Crystal record: KLaSn2O6 (P4/mmm)

KLaSn2O6 was derived from KLaHf2O6 (P4/mmm; itself made from SrTiO3 by substitution) by replacing Hf by Sn.

Method
Our DFT code relaxed the cell in PBE, with our DFT code's soft PAW datasets, plane waves to 420 eV, Gaussian smearing of 0.02 eV. That geometry also served for the hybrid HSE06@PBE (GPAW) and r2SCAN (VASP). A copy was also relaxed with the machine-learned potential SevenNet-l3i5.

Computing times, on virtual CPUs of a shared Intel Xeon (Granite Rapids) server
Method | k-points | One run
PBE (our DFT code) | 6×6×3 | 43 s on 1 CPU
r2SCAN (VASP) | 6×6×3 | not given
HSE06@PBE (GPAW) | 3×3×2 | not given
HSE06 (VASP) | 3×3×2 | not given
SevenNet-l3i5 | n/a | 4.7 s on 1 CPU
One run is the wall time to compute the 10-atom cell from scratch, at fixed geometry with those k-points, plus any analysis of its bands, orbitals and charges, which differs between methods.

A machine-learned potential finds that this structure, once disturbed, distorts and gains at least 19 meV per atom.

Structure
data_KLaSn2O6
_symmetry_space_group_name_H-M 'P4/mmm'
_symmetry_Int_Tables_number 123
_cell_length_a 4.095
_cell_length_b 4.095
_cell_length_c 8.26
_cell_angle_alpha 90
_cell_angle_beta 90
_cell_angle_gamma 90
loop_
_atom_site_label
_atom_site_fract_x
_atom_site_fract_y
_atom_site_fract_z
O1 0 0.5 0.2161
O2 0.5 0.5 0
O3 0.5 0.5 0.5
K1 0 0 0.5
La1 0 0 0
Sn1 0.5 0.5 0.2538

Properties
Property | Method and value
Band gap (eV) | PBE gives 1.18, HSE06@PBE gives 2.71, r2SCAN gives 1.84
Formation energy (eV/atom) | PBE gives −2.081, SevenNet-l3i5 gives −2.120
Volume per atom (Å³) | PBE gives 13.85, SevenNet-l3i5 gives 13.84
Bulk modulus (GPa) | PBE gives 142, SevenNet-l3i5 gives 147
Harmonic-mean electron mass (m_e) | PBE gives 0.192
Shear modulus (GPa) | PBE gives 83, SevenNet-l3i5 gives 81
Debye temperature from elasticity (K) | PBE gives 505, SevenNet-l3i5 gives 502

In PBE the gap is indirect; the valence edge is mainly O p; the conduction edge is mainly Sn s and O s.

Stability
At 0 K, PBE finds a vibration that is very soft or unstable.